Relaxed structures: HfNbAu

In HfNbAu, one Hf atom in 8 was replaced by Zr or Ta. All runs used one cell of 24 atoms, in which the atoms and the lattice relaxed.

Zr substituting for Hf in HfNbAu (P4/nmm), 1 in 8, relaxed in r2SCAN (VASP):
{"group": "I4mm", "cell": {"a": 6.904, "c": 18.961}, "sites": [["Au", "2a", 0, 0, 0.4565], ["Au", "2a", 0, 0, 0.957], ["Au", "4b", 0, 0.5, 0.4571], ["Au", "8c", 0.2483, 0.2483, 0.5426], ["Hf", "2a", 0, 0, 0.6199], ["Hf", "4b", 0, 0.5, 0.1199], ["Hf", "8c", 0.2497, 0.2497, 0.8803], ["Nb", "2a", 0, 0, 0.2884], ["Nb", "2a", 0, 0, 0.7878], ["Nb", "4b", 0, 0.5, 0.2879], ["Nb", "8c", 0.2497, 0.2497, 0.7124], ["Zr", "2a", 0, 0, 0.1197]]}

Zr substituting for Hf in HfNbAu (P4/nmm), 1 in 8, relaxed in PBEsol (VASP):
{"group": "I4mm", "cell": {"a": 6.835, "c": 18.837}, "sites": [["Au", "2a", 0, 0, 0.4572], ["Au", "2a", 0, 0, 0.9578], ["Au", "4b", 0, 0.5, 0.4577], ["Au", "8c", 0.2486, 0.2486, 0.5419], ["Hf", "2a", 0, 0, 0.62], ["Hf", "4b", 0, 0.5, 0.12], ["Hf", "8c", 0.2497, 0.2497, 0.8801], ["Nb", "2a", 0, 0, 0.2887], ["Nb", "2a", 0, 0, 0.788], ["Nb", "4b", 0, 0.5, 0.2881], ["Nb", "8c", 0.2498, 0.2498, 0.7121], ["Zr", "2a", 0, 0, 0.12]]}

Ta substituting for Hf in HfNbAu (P4/nmm), 1 in 8, relaxed in r2SCAN (VASP):
{"group": "I4mm", "cell": {"a": 6.873, "c": 18.937}, "sites": [["Au", "2a", 0, 0, 0.4584], ["Au", "2a", 0, 0, 0.9578], ["Au", "4b", 0, 0.5, 0.4574], ["Au", "8c", 0.2468, 0.2468, 0.0433], ["Hf", "2a", 0, 0, 0.6195], ["Hf", "4b", 0, 0.5, 0.1196], ["Hf", "8c", 0.2496, 0.2496, 0.8803], ["Nb", "2a", 0, 0, 0.2884], ["Nb", "2a", 0, 0, 0.7865], ["Nb", "4b", 0, 0.5, 0.2878], ["Nb", "8c", 0.2463, 0.2463, 0.2103], ["Ta", "2a", 0, 0, 0.1242]]}

Ta substituting for Hf in HfNbAu (P4/nmm), 1 in 8, relaxed in PBEsol (VASP):
{"group": "I4mm", "cell": {"a": 6.808, "c": 18.805}, "sites": [["Au", "2a", 0, 0, 0.4592], ["Au", "2a", 0, 0, 0.9584], ["Au", "4b", 0, 0.5, 0.458], ["Au", "8c", 0.2468, 0.2468, 0.0427], ["Hf", "2a", 0, 0, 0.6196], ["Hf", "4b", 0, 0.5, 0.1197], ["Hf", "8c", 0.2497, 0.2497, 0.8802], ["Nb", "2a", 0, 0, 0.2885], ["Nb", "2a", 0, 0, 0.7869], ["Nb", "4b", 0, 0.5, 0.288], ["Nb", "8c", 0.2466, 0.2466, 0.2101], ["Ta", "2a", 0, 0, 0.1239]]}
